Computed properties of InGa5PSb5 (Pmm2)

The starting structure is that of GaSb (F-43m), with 1/6 of the Sb replaced by P and 1/6 of the Ga replaced by In in one ordered arrangement.

PBEsol: plane-wave DFT (VASP), gave the structure
SevenNet-l3i5: machine-learned potential, relaxed for itself

Computing times, on virtual CPUs of a shared server
Method | k-points | One run
PBEsol (VASP) | 6×6×2 | not given
MS2 (GPAW) | 6×6×2 | 6.3 min on 8 CPUs
r2SCAN0 (VASP) | 4×4×1 | not given
SevenNet-l3i5 | n/a | under 1 s on 1 CPU
One run is the wall time to compute the 12-atom cell from scratch, at fixed geometry with those k-points, plus any analysis of its bands, orbitals and charges, which differs between methods.

The formation energy's elemental references include orthorhombic P.

Formation energy (eV/atom): PBEsol gives −0.107, SevenNet-l3i5 gives −0.145
Bulk modulus (GPa): SevenNet-l3i5 gives 36

At 0 K, SevenNet-l3i5 finds no imaginary vibration in a supercell of 48 atoms.

The crystal is orthorhombic (Pmm2). Its primitive cell in POSCAR format:
InGa5PSb5
1.0
4.2905 0 0
0 4.2956 0
0 0 18.211
P Ga In Sb
1 5 1 5
Direct
0 0.5 0.9108
0 0 0.9783
0 0 0.338
0.5 0.5 0.5068
0 0 0.6754
0.5 0.5 0.8433
0.5 0.5 0.1577
0.5 0 0.062
0 0.5 0.2544
0.5 0 0.4226
0 0.5 0.5912
0.5 0 0.7594

In has 4 Sb at 2.77 Å.